Relaxed structures: SiSn

The amount of Sb in SiSn was varied, by putting it in place of one Sn atom (site 2 of 5) in cells of 30 and 10 atoms. In each cell the atoms and the lattice relaxed.

SiSn (R3m), relaxed in r2SCAN (VASP):
{"group": "R3m", "cell": {"a": 4.254, "c": 52.027}, "sites": [["Si", "3a", 0, 0, 0.1008], ["Si", "3a", 0, 0, 0.3011], ["Si", "3a", 0, 0, 0.3462], ["Si", "3a", 0, 0, 0.5009], ["Si", "3a", 0, 0, 0.901], ["Sn", "3a", 0, 0, 0.1509], ["Sn", "3a", 0, 0, 0.551], ["Sn", "3a", 0, 0, 0.6962], ["Sn", "3a", 0, 0, 0.7508], ["Sn", "3a", 0, 0, 0.951]]}

SiSn (R3m), relaxed in PBEsol (VASP):
{"group": "R3m", "cell": {"a": 4.241, "c": 51.837}, "sites": [["Si", "3a", 0, 0, 0.099], ["Si", "3a", 0, 0, 0.4991], ["Si", "3a", 0, 0, 0.6537], ["Si", "3a", 0, 0, 0.6989], ["Si", "3a", 0, 0, 0.8992], ["Sn", "3a", 0, 0, 0.049], ["Sn", "3a", 0, 0, 0.2492], ["Sn", "3a", 0, 0, 0.3037], ["Sn", "3a", 0, 0, 0.449], ["Sn", "3a", 0, 0, 0.8491]]}

SiSn (R3m), relaxed in LDA (CP2K):
{"group": "R3m", "cell": {"a": 4.184, "c": 51.14}, "sites": [["Si", "3a", 0, 0, 0.0991], ["Si", "3a", 0, 0, 0.4992], ["Si", "3a", 0, 0, 0.6535], ["Si", "3a", 0, 0, 0.699], ["Si", "3a", 0, 0, 0.8993], ["Sn", "3a", 0, 0, 0.049], ["Sn", "3a", 0, 0, 0.2493], ["Sn", "3a", 0, 0, 0.3035], ["Sn", "3a", 0, 0, 0.4491], ["Sn", "3a", 0, 0, 0.8492]]}

Sb substituting for Sn (site 2 of 5) in SiSn (R3m), 6.67% Sb, relaxed in r2SCAN (VASP):
30
Lattice="6.3804 -3.6769 0.0048 -0.0408 -7.4245 0.0015 0.0026 2.4783 -17.2394" pbc="T T T"
Si 2.086 -6.177 -16.566
Si 6.352 -6.151 -16.572
Si 4.244 -2.45 -16.569
Sn 4.223 -7.405 -15.719
Sn 2.109 -3.701 -15.73
Sn -0.004 -0.005 -15.722
Sn 4.217 -7.396 -12.877
Sn 2.101 -3.693 -12.885
Sn 6.366 -3.673 -12.876
Si -0.023 -4.95 -12.03
Si 4.228 -4.926 -12.025
Si 2.124 -1.216 -12.028
Sn 6.339 -8.617 -9.422
Sn 4.238 -4.912 -9.42
Sn 2.116 -1.228 -9.424
Si 2.104 -6.173 -8.573
Si -0.014 -2.475 -8.59
Si 4.256 -2.447 -8.585
Sn 6.351 -6.161 -6.001
Sn 4.244 -2.446 -6
Sb 2.089 -6.169 -5.936
Si 4.261 -7.42 -5.105
Si 2.123 -3.657 -5.108
Si 6.347 -3.71 -5.114
Sn 4.207 -7.391 -2.504
Sn 2.105 -3.703 -2.504
Sn 6.377 -3.67 -2.509
Si 6.35 -8.626 -1.677
Si 4.245 -4.925 -1.672
Si 2.126 -1.228 -1.672

Sb substituting for Sn (site 2 of 5) in SiSn (R3m), 6.67% Sb, relaxed in PBEsol (VASP):
30
Lattice="6.3702 -3.6709 0.0008 -0.0398 -7.4108 -0.0013 0.0091 2.4671 -17.1791" pbc="T T T"
Si 2.091 -6.173 -16.504
Si 6.349 -6.146 -16.513
Si 4.245 -2.452 -16.509
Sn 4.225 -7.398 -15.666
Sn 2.113 -3.7 -15.678
Sn 0.003 -0.012 -15.665
Sn 4.218 -7.388 -12.835
Sn 2.103 -3.689 -12.844
Sn 6.359 -3.672 -12.834
Si -0.016 -4.946 -11.992
Si 4.226 -4.922 -11.99
Si 2.126 -1.218 -11.99
Sn 6.333 -8.605 -9.394
Sn 4.235 -4.908 -9.391
Sn 2.117 -1.231 -9.391
Si 2.104 -6.167 -8.559
Si -0.01 -2.474 -8.571
Si 4.253 -2.447 -8.568
Sn 6.344 -6.151 -5.99
Sn 4.24 -2.445 -5.988
Sb 2.087 -6.16 -5.931
Si 4.251 -7.407 -5.09
Si 2.12 -3.66 -5.089
Si 6.344 -3.701 -5.094
Sn 4.198 -7.377 -2.494
Sn 2.101 -3.698 -2.491
Sn 6.368 -3.662 -2.496
Si 6.339 -8.609 -1.678
Si 4.24 -4.915 -1.673
Si 2.123 -1.228 -1.667

Sb substituting for Sn (site 2 of 5) in SiSn (R3m), 6.67% Sb, relaxed in LDA (CP2K):
30
Lattice="6.2807 -3.6179 0.0041 -0.0392 -7.3037 0.0001 0.0021 2.4348 -16.941" pbc="T T T"
Si 2.055 -6.079 -16.263
Si 6.254 -6.054 -16.269
Si 4.178 -2.414 -16.266
Sn 4.158 -7.287 -15.436
Sn 2.076 -3.643 -15.446
Sn -0.004 -0.007 -15.437
Sn 4.151 -7.278 -12.66
Sn 2.068 -3.636 -12.668
Sn 6.266 -3.616 -12.658
Si -0.023 -4.872 -11.83
Si 4.161 -4.848 -11.824
Si 2.089 -1.199 -11.828
Sn 6.239 -8.479 -9.266
Sn 4.173 -4.834 -9.262
Sn 2.083 -1.212 -9.267
Si 2.07 -6.075 -8.445
Si -0.014 -2.436 -8.45
Si 4.189 -2.408 -8.443
Sn 6.253 -6.064 -5.904
Sn 4.179 -2.408 -5.9
Sb 2.057 -6.07 -5.841
Si 4.201 -7.303 -5.016
Si 6.242 -3.653 -5.024
Si 2.089 -3.593 -5.017
Sn 4.142 -7.273 -2.46
Sn 2.073 -3.643 -2.459
Sn 6.278 -3.612 -2.464
Si 6.252 -8.487 -1.652
Si 4.179 -4.846 -1.648
Si 2.094 -1.208 -1.646

Sb substituting for Sn (site 2 of 5) in SiSn (R3m), 20% Sb, relaxed in r2SCAN (VASP):
10
Lattice="2.1627 -3.7456 0.0001 4.3251 -0.0002 0.0001 -2.1619 1.2482 17.0341" pbc="T T T"
Si 2.163 -1.249 0.651
Sn 4.325 -2.497 1.482
Sn 4.326 -2.497 4.337
Si 0 0 5.166
Sn 0 0 7.775
Si 2.162 -1.249 8.56
Sb 2.163 -1.249 11.163
Si 4.326 -2.497 11.915
Sn 4.326 -2.498 14.529
Si 0.001 -0.001 15.335

Sb substituting for Sn (site 2 of 5) in SiSn (R3m), 20% Sb, relaxed in PBEsol (VASP):
10
Lattice="2.1564 -3.735 0 4.3128 0 0 -2.1561 1.2448 16.9528" pbc="T T T"
Si 2.157 -1.245 0.654
Sn 4.313 -2.49 1.474
Sn 4.313 -2.49 4.316
Si 0 0 5.136
Sn 0 0 7.738
Si 2.156 -1.245 8.511
Sb 2.157 -1.245 11.109
Si 4.313 -2.49 11.863
Sn 4.314 -2.49 14.467
Si 0.001 0 15.259

Sb substituting for Sn (site 2 of 5) in SiSn (R3m), 20% Sb, relaxed in LDA (CP2K):
10
Lattice="2.1261 -3.6856 0 4.2549 0.0015 0 -2.1266 1.2278 16.7187" pbc="T T T"
Si 2.127 -1.228 0.658
Sn 4.254 -2.456 1.462
Sn 4.254 -2.456 4.247
Si 0.001 0 5.058
Sn -0.001 0.001 7.622
Si 2.127 -1.228 8.382
Sb 2.127 -1.228 10.954
Si 4.254 -2.456 11.709
Sn 4.255 -2.456 14.272
Si 0.001 -0.001 15.049
